Hg2Mg7ZnSe2Te8 (Cm)

Hg2Mg7ZnSe2Te8 was modelled from HgZn4SeTe4 (R3m; itself made from ZnTe by substitution) by replacing 87.5% of the Zn by Mg in an ordered pattern.

How was it computed?
PBEsol: plane-wave DFT (VASP), gave the structure
HSE06: hybrid DFT (VASP), at the PBEsol geometry

Computing times, on virtual CPUs of a shared Intel Xeon server
Method | k-points | One run
PBEsol (VASP) | 5×3×5 | 3.6 min on 4 CPUs
r2SCAN (VASP) | 5×3×5 | 5.9 min on 6 CPUs
HSE06 (VASP) | 3×2×3 | 7.9 min on 16 CPUs
One run is the wall time to compute the 20-atom cell from scratch, at fixed geometry with those k-points, plus any analysis of its bands, orbitals and charges, which differs between methods.

Spin-orbit coupling is left out of the properties listed below, though the crystal holds Hg and Te.

What does the calculation predict?
Property | PBEsol | HSE06
Band gap (eV) | 0.62 | 1.47
Formation energy (eV/atom) | −0.694 | n/a
Volume per atom (Å³) | 31.61 | n/a

In PBEsol the gap is direct in this ordered cell; the valence edge is mainly Te p; the conduction edge is mainly Hg s and Te s.

What is known of its stability?
At 0 K, the machine-learned potential PET-OMat-S finds no imaginary vibration in a supercell of 80 atoms.

Where are the atoms?
The crystal is monoclinic, Cm (No. 8), with a = 36.478 Å, b = 4.477 Å, c = 7.760 Å, β = 94.1°. Its sites are Mg 2a (0.3415, 0, 0.446), 2a (0.8423, 0, 0.949), 2a (0.2553, 0, 0.752), 2a (0.1548, 0, 0.054), 2a (0.6538, 0, 0.549), 2a (0.0499, 0, 0.351), 2a (0.5512, 0, 0.849); Zn 2a (0.7554, 0, 0.252); Se 2a (0.3257, 0, 0.775), 2a (0.8230, 0, 0.274); Te 2a (0.4184, 0, 0.471), 2a (0.9188, 0, 0.974), 2a (0.2317, 0, 0.089), 2a (0.7303, 0, 0.565), 2a (0.1265, 0, 0.375), 2a (0.6282, 0, 0.876), 2a (0.0240, 0, 0.676), 2a (0.5246, 0, 0.173); Hg 2a (0.4477, 0, 0.149), 2a (0.9467, 0, 0.649).